Relaxed structures: TaRuO4

In TaRuO4, every Ru atom was replaced by Ti, V, W or Ir. Each began in the structure of TaRuO4, and the atoms and the lattice relaxed within its symmetry.

TaTiO4 (Pmmm), spin-polarized, relaxed in r2SCAN (VASP):
{"group": "Pmmm", "cell": {"a": 3.0, "b": 6.701, "c": 6.727}, "sites": [["O", "2o", 0.5, 0.2041, 0], ["O", "2p", 0.5, 0.3018, 0.5], ["O", "2q", 0, 0, 0.3054], ["O", "2r", 0, 0.5, 0.2053], ["Ta", "1f", 0.5, 0.5, 0], ["Ta", "1g", 0, 0.5, 0.5], ["Ti", "1a", 0, 0, 0], ["Ti", "1d", 0.5, 0, 0.5]]}

TaTiO4 (Pmmm), spin-polarized, relaxed in PBEsol (VASP) (doubtful):
{"group": "Pmmm", "cell": {"a": 2.966, "b": 6.693, "c": 6.735}, "sites": [["O", "2o", 0.5, 0.2019, 0], ["O", "2p", 0.5, 0.299, 0.5], ["O", "2q", 0, 0, 0.3045], ["O", "2r", 0, 0.5, 0.206], ["Ta", "1f", 0.5, 0.5, 0], ["Ta", "1g", 0, 0.5, 0.5], ["Ti", "1a", 0, 0, 0], ["Ti", "1d", 0.5, 0, 0.5]]}

TaVO4 (Pmmm), spin-polarized, unstable to distortion according to a learned potential, relaxed in PBEsol (VASP):
{"group": "Pmmm", "cell": {"a": 2.959, "b": 6.633, "c": 6.67}, "sites": [["O", "2o", 0.5, 0.2036, 0], ["O", "2p", 0.5, 0.3003, 0.5], ["O", "2q", 0, 0, 0.3029], ["O", "2r", 0, 0.5, 0.2048], ["Ta", "1f", 0.5, 0.5, 0], ["Ta", "1g", 0, 0.5, 0.5], ["V", "1a", 0, 0, 0], ["V", "1d", 0.5, 0, 0.5]]}

TaIrO4 (Pmmm), relaxed in PBEsol (VASP):
{"group": "Pmmm", "cell": {"a": 3.105, "b": 6.578, "c": 6.602}, "sites": [["Ir", "1a", 0, 0, 0], ["Ir", "1d", 0.5, 0, 0.5], ["O", "2o", 0.5, 0.1999, 0], ["O", "2p", 0.5, 0.3049, 0.5], ["O", "2q", 0, 0, 0.3049], ["O", "2r", 0, 0.5, 0.1981], ["Ta", "1f", 0.5, 0.5, 0], ["Ta", "1g", 0, 0.5, 0.5]]}
